Relaxed structures: HfZrO4

In HfZrO4, every Zr atom was replaced by Ti or Sn. Each began in the structure of HfZrO4, and the atoms and the lattice relaxed within its symmetry.

HfZrO4 (P2/c), relaxed in r2SCAN:
{"group": "P2/c", "cell": {"a": 5.662, "b": 5.662, "c": 6.016, "beta": 118.05}, "sites": [["Hf", "2e", 0, 0.1247, 0.25], ["O", "4g", 0.2005, 0.1239, 0.6523], ["O", "4g", 0.2969, 0.3741, 0.3453], ["Zr", "2f", 0.5, 0.3745, 0.75]]}

HfTiO4 (P2/c), relaxed in r2SCAN:
{"group": "P2/c", "cell": {"a": 5.475, "b": 5.488, "c": 5.749, "beta": 118.11}, "sites": [["Hf", "2e", 0, 0.1308, 0.25], ["O", "4g", 0.2136, 0.1333, 0.6634], ["O", "4g", 0.3049, 0.3848, 0.3459], ["Ti", "2f", 0.5, 0.3792, 0.75]]}

HfSnO4 (P2/c), relaxed in r2SCAN:
{"group": "P2/c", "cell": {"a": 5.638, "b": 5.637, "c": 5.962, "beta": 118.7}, "sites": [["Hf", "2e", 0, 0.1204, 0.25], ["O", "4g", 0.2018, 0.1288, 0.6552], ["O", "4g", 0.2996, 0.3727, 0.3476], ["Sn", "2f", 0.5, 0.38, 0.75]]}

HfTiO4 (P2/c), held on the lattice of HfZrO4, relaxed in r2SCAN:
{"group": "P2/c", "cell": {"a": 5.662, "b": 5.662, "c": 6.016, "beta": 118.05}, "sites": [["Hf", "2e", 0, 0.1277, 0.25], ["O", "4g", 0.2075, 0.1341, 0.6521], ["O", "4g", 0.3087, 0.3841, 0.3509], ["Ti", "2f", 0.5, 0.3836, 0.75]]}

HfTiO4 (P2/c), held on the lattice of HfZrO4, relaxed in PBEsol:
{"group": "P2/c", "cell": {"a": 5.645, "b": 5.645, "c": 5.999, "beta": 118.05}, "sites": [["Hf", "2e", 0, 0.128, 0.25], ["O", "4g", 0.2078, 0.1342, 0.6526], ["O", "4g", 0.3089, 0.384, 0.3516], ["Ti", "2f", 0.5, 0.3828, 0.75]]}
